Relaxed structures from a DFT study of Ga on Hf's site in HfSiO4 (I41/amd)

They can include metastable forms and reference structures, such as a clean host or a free molecule. Learned potentials proposed many of the starting structures, and made any amorphous part.

A periodic cell (GaHf15O64Si16, net moment 1 μB), relaxed in HSE06:
96
Lattice="6.5812 -6.5812 5.9708 6.5812 6.5812 5.9708 -6.5812 -6.5812 5.9708" pbc="T T T"
O -1.205 -1.643 2.659
O 1.214 -1.641 2.66
Si 0.005 -1.654 3.739
Hf 3.282 1.649 3.733
O 3.322 -2.856 4.157
O 3.345 -0.438 4.153
O 0.003 -2.874 4.804
O 0.002 -0.445 4.82
Hf -0.004 -4.952 5.206
Si 3.376 -1.647 5.249
O -4.506 -4.937 5.64
O -2.079 -4.929 5.637
O 2.07 -4.945 5.635
O 4.498 -4.93 5.647
O 2.077 1.64 5.643
O 4.502 1.645 5.641
O 2.129 -1.649 6.302
O 4.593 -1.627 6.329
Si -3.294 -4.935 6.716
Si 3.282 -4.94 6.718
Hf 0.003 -1.651 6.716
Si 3.289 1.643 6.72
Hf 6.586 4.958 6.73
Ga 6.593 -1.722 6.97
O 6.576 0.343 7.047
O -0.025 -6.157 7.14
O 6.579 -6.116 7.134
O 0.016 -3.728 7.133
O 6.58 -3.679 7.127
O 6.578 2.812 7.139
O -3.287 -6.151 7.794
O 3.287 -6.154 7.797
O -3.302 -3.728 7.796
O 3.267 -3.736 7.805
O 3.276 0.437 7.8
O 3.301 2.858 7.794
Hf -3.293 -8.229 8.213
Hf 3.308 -8.233 8.209
Si -0.031 -4.94 8.204
Si 6.579 -4.896 8.206
Hf 3.316 -1.642 8.203
Si 6.578 1.542 8.171
O -1.211 -8.255 8.593
O 1.223 -8.271 8.574
O -1.21 -1.641 8.618
O 1.214 -1.636 8.619
O 5.357 -1.663 8.68
O 7.801 -1.654 8.678
O 1.185 -4.983 9.298
O -1.231 -4.882 9.286
O 5.368 -4.926 9.288
O 7.786 -4.927 9.29
O 5.37 1.582 9.264
O 7.787 1.581 9.262
Si 0.016 -8.291 9.633
Hf 3.305 -4.942 9.711
Si 6.579 -1.657 9.73
Si 0.001 -1.61 9.696
Hf 3.289 1.642 9.703
Hf 9.868 1.643 9.699
O 3.257 -9.437 10.124
O 3.251 -7.022 10.126
O 3.267 -2.866 10.121
O 9.884 -2.86 10.122
O 3.277 -0.433 10.123
O 9.892 -0.43 10.12
O 0.146 -6.875 10.495
O -0.008 -9.377 10.78
O 6.582 -2.872 10.801
O 0.011 -2.824 10.786
O -0.003 -0.406 10.785
O 6.579 -0.444 10.805
Hf -0.005 -11.469 11.206
Si 3.215 -8.231 11.222
Hf -0.012 -4.858 11.221
Hf 6.581 -4.945 11.203
Si 3.278 -1.649 11.193
Si 9.884 -1.644 11.192
O 2.076 -4.917 11.607
O 4.5 -4.943 11.611
O 2.004 -8.221 12.31
O 4.464 -8.235 12.271
O 4.494 -1.654 12.266
O 2.069 -1.643 12.277
O 8.669 -1.643 12.263
O 11.096 -1.647 12.275
Si 3.285 -4.933 12.688
Hf 6.58 -1.658 12.661
O 6.581 -6.156 13.11
O 6.577 -3.735 13.101
O 3.297 -6.143 13.764
O 3.281 -3.721 13.767
Hf 3.268 -8.225 14.171
Si 6.578 -4.941 14.185
O 5.368 -4.92 15.263
O 7.789 -4.915 15.263

A periodic cell (GaHf15O64Si16, charge +1), relaxed in DD-RSH-CAM:
96
Lattice="6.5812 -6.5812 5.9708 6.5812 6.5812 5.9708 -6.5812 -6.5812 5.9708" pbc="T T T"
O -1.194 -1.663 2.664
O 1.216 -1.643 2.688
Si -0.004 -1.652 3.747
Hf 3.295 1.628 3.747
O 3.349 -2.838 4.157
O 3.332 -0.443 4.174
O -0.023 -2.838 4.849
O -0.029 -0.461 4.838
Hf -0.003 -4.942 5.224
Si 3.384 -1.648 5.246
O 2.083 -4.885 5.635
O 4.493 -4.928 5.63
O 2.1 1.63 5.649
O 4.514 1.625 5.643
O -4.497 -4.904 5.656
O -2.089 -4.905 5.653
O 2.151 -1.655 6.312
O 4.585 -1.623 6.331
Si -3.293 -4.909 6.734
Si 3.294 -4.908 6.705
Hf 0.12 -1.658 6.71
Si 3.311 1.631 6.722
Hf 6.613 4.953 6.754
O 0.036 -6.135 7.127
O 6.588 -6.094 7.146
O 6.576 -3.642 7.13
Ga 6.364 -1.684 7.081
O 6.522 0.377 7.098
O 6.595 2.813 7.131
O -0.019 -3.722 7.161
O -3.284 -6.129 7.804
O 3.296 -6.122 7.76
O -3.31 -3.722 7.84
O 3.312 -3.707 7.794
O 3.303 0.428 7.802
O 3.324 2.841 7.787
Hf -3.272 -8.215 8.23
Hf 3.318 -8.222 8.158
Si 0.017 -4.947 8.219
Si 6.591 -4.865 8.203
Si 6.566 1.58 8.196
Hf 3.309 -1.629 8.252
O 1.233 -8.338 8.52
O -1.171 -8.116 8.648
O 1.232 -1.653 8.628
O -1.161 -1.648 8.594
O 7.811 -1.649 8.595
O 5.372 -1.649 8.744
O -1.163 -5.02 9.33
O 1.223 -4.907 9.291
O 5.389 -4.891 9.29
O 7.79 -4.917 9.293
O 5.372 1.624 9.292
O 7.771 1.62 9.278
Si 0.066 -8.418 9.609
Hf 3.306 -4.899 9.684
Si 0.026 -1.65 9.705
Si 6.648 -1.648 9.735
Hf 3.279 1.649 9.708
Hf 9.872 1.663 9.702
O 3.263 -6.977 10.013
O 3.142 -9.408 10.085
O 3.287 -2.835 10.143
O 3.284 -0.43 10.146
O 9.938 -2.853 10.163
O 9.912 -0.439 10.158
O -0.091 -9.617 10.576
O 0.529 -7.185 10.716
O 0.014 -2.856 10.783
O 6.649 -2.85 10.803
O 0.019 -0.467 10.796
O 6.644 -0.442 10.795
Si 3.019 -8.147 11.053
Hf -0.01 -11.529 11.188
Hf 0.025 -4.88 11.224
Hf 6.586 -4.941 11.2
Si 3.303 -1.633 11.221
Si 9.92 -1.643 11.227
O 1.393 -7.846 11.649
O 4.496 -4.962 11.619
O 2.093 -4.939 11.623
O 3.93 -8.217 12.334
O 2.102 -1.64 12.301
O 4.516 -1.64 12.286
O 8.703 -1.642 12.264
O 11.123 -1.641 12.29
Si 3.295 -4.947 12.704
Hf 6.606 -1.645 12.671
O 6.595 -6.179 13.086
O 6.55 -3.76 13.116
O 3.236 -6.144 13.792
O 3.315 -3.727 13.771
Si 6.575 -4.985 14.178
Hf 3.344 -8.218 14.327
O 5.354 -5.057 15.224
O 7.794 -5.01 15.234

A periodic cell (GaHf15O64Si16, charge -1), relaxed in DD-RSH-CAM:
96
Lattice="6.5812 -6.5812 5.9708 6.5812 6.5812 5.9708 -6.5812 -6.5812 5.9708" pbc="T T T"
O -1.205 -1.647 2.656
O 1.206 -1.647 2.658
Si 0 -1.646 3.731
Hf 3.292 1.647 3.729
O 3.324 -2.849 4.156
O 3.323 -0.443 4.156
O 0 -2.851 4.806
O 0 -0.441 4.805
Hf 0 -4.947 5.217
Si 3.359 -1.646 5.244
O -4.49 -4.937 5.639
O -2.083 -4.935 5.643
O 2.085 -4.934 5.641
O 4.49 -4.938 5.637
O 2.085 1.642 5.641
O 4.491 1.646 5.638
O 2.126 -1.646 6.297
O 4.567 -1.646 6.323
Si -3.291 -4.937 6.716
Si 3.291 -4.936 6.716
Hf 0 -1.645 6.72
Ga 6.584 -1.642 6.713
Si 3.291 1.644 6.715
Hf 6.584 4.937 6.713
O 0.001 -6.135 7.135
O 6.58 -6.101 7.136
O 0 -3.729 7.128
O 6.581 -3.66 7.109
O 6.58 0.371 7.112
O 6.581 2.811 7.136
O -3.292 -6.144 7.79
O 3.293 -6.143 7.791
O -3.288 -3.737 7.794
O 3.289 -3.738 7.795
O 3.291 0.446 7.794
O 3.293 2.85 7.79
Hf -3.281 -8.228 8.217
Hf 3.28 -8.227 8.218
Si 0 -4.929 8.209
Si 6.581 -4.867 8.189
Hf 3.342 -1.646 8.204
Si 6.582 1.578 8.19
O -1.203 -8.224 8.603
O 1.204 -8.225 8.603
O -1.208 -1.647 8.623
O 1.207 -1.647 8.621
O 5.346 -1.645 8.696
O 7.811 -1.645 8.689
O -1.208 -4.924 9.277
O 1.209 -4.924 9.276
O 5.378 -4.903 9.277
O 7.784 -4.904 9.277
O 5.378 1.614 9.278
O 7.784 1.614 9.279
Si 0.001 -8.229 9.696
Hf 3.288 -4.933 9.703
Si 0 -1.647 9.702
Si 6.581 -1.646 9.707
Hf 3.286 1.64 9.704
Hf 9.877 1.642 9.698
O 3.26 -9.431 10.125
O 3.261 -7.024 10.126
O 3.273 -2.856 10.129
O 9.888 -2.855 10.128
O 3.274 -0.436 10.129
O 9.887 -0.437 10.128
O 0 -9.465 10.706
O 0 -7.002 10.72
O -0.001 -2.855 10.781
O 6.583 -2.849 10.801
O 0 -0.44 10.782
O 6.583 -0.442 10.801
Hf 0.002 -11.469 11.201
Si 3.224 -8.227 11.213
Hf 0.003 -4.989 11.204
Hf 6.581 -4.926 11.186
Si 3.282 -1.646 11.194
Si 9.88 -1.646 11.195
O 2.091 -4.936 11.61
O 4.497 -4.939 11.613
O 2.017 -8.228 12.291
O 4.457 -8.228 12.267
O 2.084 -1.646 12.277
O 4.489 -1.646 12.267
O 8.675 -1.646 12.269
O 11.08 -1.646 12.277
Si 3.291 -4.937 12.688
Hf 6.581 -1.647 12.687
O 6.582 -6.144 13.096
O 6.582 -3.739 13.107
O 3.291 -6.138 13.765
O 3.289 -3.729 13.761
Hf 3.238 -8.228 14.17
Si 6.581 -4.946 14.18
O 5.372 -4.955 15.246
O 7.791 -4.955 15.245

A periodic cell (GaHf15O64Si16, charge -2, net moment 1 μB), relaxed in DD-RSH-CAM:
96
Lattice="6.5812 -6.5812 5.9708 6.5812 6.5812 5.9708 -6.5812 -6.5812 5.9708" pbc="T T T"
O -1.207 -1.65 2.665
O 1.218 -1.65 2.666
Si 0.005 -1.651 3.728
Hf 3.301 1.645 3.728
O 3.294 -2.855 4.138
O 3.294 -0.447 4.139
O 0.005 -2.863 4.791
O 0.005 -0.438 4.791
Hf 0.005 -4.944 5.223
Si 3.276 -1.651 5.226
O -4.482 -4.945 5.632
O -2.078 -4.937 5.645
O 2.088 -4.937 5.645
O 4.491 -4.945 5.631
O 2.088 1.635 5.645
O 4.491 1.644 5.631
O 2.035 -1.65 6.26
O 4.42 -1.651 6.337
Si -3.287 -4.94 6.714
Si 3.297 -4.94 6.713
Hf 0.005 -1.651 6.722
Ga 6.584 -1.653 6.712
Si 3.297 1.638 6.714
Hf 6.587 4.93 6.705
O 0.005 -6.139 7.143
O 6.586 -3.816 7.09
O 0.005 -3.738 7.122
O 6.586 0.516 7.09
O 6.586 -6.202 7.167
O 6.586 2.901 7.168
O -3.29 -6.149 7.782
O 3.3 -6.149 7.782
O -3.282 -3.746 7.796
O 3.292 -3.746 7.796
O 3.292 0.444 7.796
O 3.3 2.848 7.782
Hf -3.283 -8.232 8.204
Hf 3.293 -8.232 8.205
Si 6.586 -4.961 8.201
Si 0.005 -4.931 8.212
Hf 3.346 -1.651 8.193
Si 6.586 1.66 8.201
O -1.205 -8.233 8.581
O 1.215 -8.233 8.58
O -1.203 -1.651 8.622
O 1.213 -1.651 8.623
O 5.301 -1.651 8.79
O 7.873 -1.651 8.793
O -1.214 -4.907 9.262
O 1.225 -4.907 9.262
O 5.382 -4.943 9.288
O 7.79 -4.943 9.289
O 5.382 1.642 9.289
O 7.79 1.642 9.289
Si 0.005 -8.232 9.672
Hf 3.29 -4.936 9.7
Si 0.005 -1.651 9.699
Si 6.586 -1.651 9.726
Hf 3.291 1.635 9.7
Hf 9.882 1.635 9.699
O 3.298 -9.436 10.109
O 3.297 -7.028 10.109
O 3.262 -2.87 10.136
O 9.911 -2.87 10.137
O 3.262 -0.431 10.136
O 9.912 -0.431 10.136
O 0.005 -9.517 10.608
O 0.005 -6.946 10.606
O 0.005 -2.858 10.776
O 6.586 -2.861 10.818
O 0.005 -0.443 10.775
O 6.586 -0.441 10.818
Hf 0.005 -11.473 11.206
Si 3.316 -8.232 11.197
Hf 0.005 -4.992 11.206
Hf 6.586 -4.939 11.194
Si 3.285 -1.651 11.186
Si 9.887 -1.651 11.187
O 2.1 -4.938 11.602
O 4.504 -4.946 11.616
O 4.557 -8.232 12.231
O 2.171 -8.232 12.308
O 2.092 -1.65 12.276
O 4.493 -1.651 12.256
O 8.679 -1.651 12.256
O 11.08 -1.651 12.277
Si 3.294 -4.943 12.685
Hf 6.586 -1.651 12.684
O 6.587 -6.145 13.093
O 6.587 -3.744 13.113
O 3.299 -6.137 13.767
O 3.291 -3.733 13.753
Hf 3.246 -8.232 14.162
Si 6.586 -4.952 14.182
O 5.367 -4.975 15.233
O 7.806 -4.975 15.233

A periodic cell (GaHf15O64Si16, charge -3), relaxed in DD-RSH-CAM:
96
Lattice="6.5812 -6.5812 5.9708 6.5812 6.5812 5.9708 -6.5812 -6.5812 5.9708" pbc="T T T"
O -1.218 -1.648 2.681
O 1.228 -1.649 2.683
Si 0.004 -1.65 3.728
Hf 3.303 1.646 3.726
O 3.279 -2.856 4.125
O 3.282 -0.446 4.126
O 0.003 -2.874 4.774
O 0.004 -0.427 4.776
Hf 0.004 -4.938 5.23
Si 3.211 -1.652 5.211
O -4.479 -4.943 5.625
O 4.489 -4.941 5.625
O 4.489 1.641 5.624
O -2.078 -4.932 5.652
O 2.089 -4.932 5.652
O 2.089 1.629 5.651
O 1.951 -1.65 6.205
O 4.295 -1.655 6.355
Si -3.292 -4.935 6.714
Si 3.302 -4.935 6.713
Hf 0.004 -1.651 6.727
Ga 6.584 -1.651 6.713
Si 3.302 1.633 6.713
Hf 6.587 4.932 6.7
O 0.005 -6.138 7.15
O 6.587 -3.938 7.074
O 0.006 -3.74 7.116
O 6.588 0.642 7.072
O 6.587 -6.283 7.219
O 6.585 2.986 7.223
O -3.295 -6.149 7.775
O 3.306 -6.149 7.775
O -3.284 -3.748 7.803
O 3.294 -3.749 7.803
O 3.295 0.446 7.803
O 3.305 2.846 7.775
Hf -3.289 -8.232 8.196
Hf 3.299 -8.232 8.198
Si 6.587 -5.024 8.216
Si 0.005 -4.927 8.212
Hf 3.356 -1.652 8.197
Si 6.587 1.725 8.216
O -1.211 -8.235 8.56
O 1.221 -8.233 8.559
O -1.206 -1.652 8.627
O 1.216 -1.651 8.627
O 5.247 -1.65 8.902
O 7.928 -1.649 8.905
O -1.225 -4.881 9.245
O 1.235 -4.881 9.245
O 5.381 -4.957 9.301
O 7.792 -4.957 9.302
O 5.381 1.655 9.301
O 7.791 1.656 9.303
Si 0.006 -8.232 9.65
Hf 3.289 -4.935 9.7
Si 0.005 -1.651 9.699
Si 6.587 -1.651 9.748
Hf 3.29 1.633 9.701
Hf 9.884 1.632 9.698
O 3.314 -9.438 10.096
O 3.309 -7.027 10.098
O 3.238 -2.881 10.153
O 9.935 -2.881 10.153
O 3.237 -0.421 10.153
O 9.937 -0.42 10.153
O 0.006 -9.571 10.497
O 0.004 -6.891 10.493
O 0.005 -2.861 10.772
O 6.586 -2.867 10.838
O 0.004 -0.439 10.771
O 6.586 -0.435 10.839
Hf 0.006 -11.461 11.204
Si 3.379 -8.233 11.182
Hf 0.006 -5.002 11.202
Hf 6.585 -4.945 11.2
Si 3.281 -1.651 11.185
Si 9.891 -1.651 11.185
O 4.503 -4.952 11.623
O 2.102 -4.939 11.595
O 4.638 -8.229 12.179
O 4.492 -1.651 12.249
O 8.68 -1.651 12.249
O 2.294 -8.239 12.324
O 2.094 -1.651 12.28
O 11.078 -1.652 12.282
Si 3.289 -4.948 12.685
Hf 6.585 -1.65 12.684
O 6.587 -6.143 13.089
O 6.588 -3.745 13.119
O 3.285 -3.735 13.746
O 3.296 -6.136 13.773
Hf 3.236 -8.233 14.164
Si 6.586 -4.956 14.184
O 5.356 -4.998 15.216
O 7.817 -5 15.216

A periodic cell (GaHf15O64Si16, net moment 1 μB), relaxed in DD-RSH-CAM:
96
Lattice="6.5812 -6.5812 5.9708 6.5812 6.5812 5.9708 -6.5812 -6.5812 5.9708" pbc="T T T"
O -1.199 -1.641 2.659
O 1.204 -1.64 2.659
Si 0.003 -1.653 3.738
Hf 3.287 1.649 3.732
O 3.322 -2.848 4.157
O 3.346 -0.445 4.153
O 0.002 -2.863 4.803
O 0.002 -0.453 4.818
Hf -0.002 -4.947 5.21
Si 3.376 -1.646 5.247
O -4.498 -4.938 5.643
O -2.085 -4.931 5.638
O 2.08 -4.942 5.637
O 4.492 -4.933 5.647
O 2.088 1.64 5.643
O 4.498 1.652 5.643
O 2.138 -1.648 6.3
O 4.583 -1.629 6.328
Si -3.293 -4.936 6.716
Si 3.284 -4.939 6.717
Hf 0.002 -1.651 6.718
Si 3.292 1.645 6.718
Hf 6.584 4.966 6.728
Ga 6.593 -1.732 7.004
O -0.016 -6.147 7.143
O 6.578 -6.104 7.137
O 0.012 -3.731 7.131
O 6.581 -3.683 7.139
O 6.577 0.353 7.053
O 6.579 2.804 7.133
O -3.288 -6.144 7.792
O 3.285 -6.146 7.795
O -3.297 -3.737 7.794
O 3.274 -3.741 7.799
O 3.281 0.446 7.796
O 3.302 2.852 7.792
Hf -3.293 -8.229 8.212
Hf 3.302 -8.231 8.209
Si -0.018 -4.934 8.205
Si 6.579 -4.895 8.213
Hf 3.315 -1.642 8.2
Si 6.579 1.546 8.171
O -1.203 -8.272 8.59
O 1.21 -8.278 8.577
O -1.202 -1.638 8.619
O 1.205 -1.635 8.62
O 5.37 -1.661 8.681
O 7.79 -1.656 8.68
O 1.183 -4.961 9.295
O -1.216 -4.889 9.284
O 5.375 -4.927 9.291
O 7.781 -4.927 9.292
O 5.38 1.586 9.263
O 7.779 1.586 9.261
Si 0.011 -8.336 9.624
Hf 3.294 -4.939 9.708
Si 6.58 -1.656 9.735
Si 0.001 -1.609 9.695
Hf 3.29 1.643 9.702
Hf 9.868 1.643 9.7
O 3.257 -9.429 10.127
O 3.245 -7.028 10.127
O 3.271 -2.856 10.122
O 9.885 -2.853 10.123
O 3.28 -0.439 10.122
O 9.887 -0.437 10.12
O 0.122 -6.904 10.495
O -0.011 -9.396 10.775
O 6.581 -2.861 10.805
O 0.007 -2.816 10.786
O -0.002 -0.414 10.782
O 6.579 -0.45 10.805
Hf -0.004 -11.471 11.207
Si 3.21 -8.23 11.22
Hf 6.58 -4.945 11.202
Hf -0.006 -4.85 11.216
Si 3.278 -1.647 11.191
Si 9.884 -1.644 11.191
O 2.082 -4.913 11.611
O 4.491 -4.942 11.614
O 2.012 -8.224 12.311
O 4.452 -8.232 12.27
O 2.075 -1.642 12.274
O 4.485 -1.65 12.262
O 8.677 -1.643 12.26
O 11.089 -1.644 12.272
Si 3.285 -4.932 12.689
Hf 6.579 -1.655 12.66
O 6.581 -6.15 13.108
O 6.577 -3.745 13.102
O 3.296 -6.134 13.763
O 3.281 -3.728 13.766
Hf 3.269 -8.225 14.17
Si 6.579 -4.945 14.182
O 5.375 -4.924 15.258
O 7.783 -4.919 15.257
